Relaxed structures: Ag2ClI

In Ag2ClI, a fraction x of the Cl atoms was replaced by Br. Every composition used one cell of 8 atoms with 2 of these sites, and the atoms and the lattice relaxed.

Ag2ClI (P4mm), relaxed in PBE+D3(BJ) (Quantum ESPRESSO):
{"group": "P4mm", "cell": {"a": 4.693, "c": 4.565}, "sites": [["Ag", "2c", 0, 0.5, 0.9819], ["Cl", "1a", 0, 0, 0.6979], ["I", "1b", 0.5, 0.5, 0.3383]]}

Ag2BrI (P4mm), relaxed in PBE+D3(BJ) (Quantum ESPRESSO):
{"group": "P4mm", "cell": {"a": 4.403, "c": 5.719}, "sites": [["Ag", "2c", 0, 0.5, 0.9945], ["Br", "1a", 0, 0, 0.6977], ["I", "1b", 0.5, 0.5, 0.3133]]}
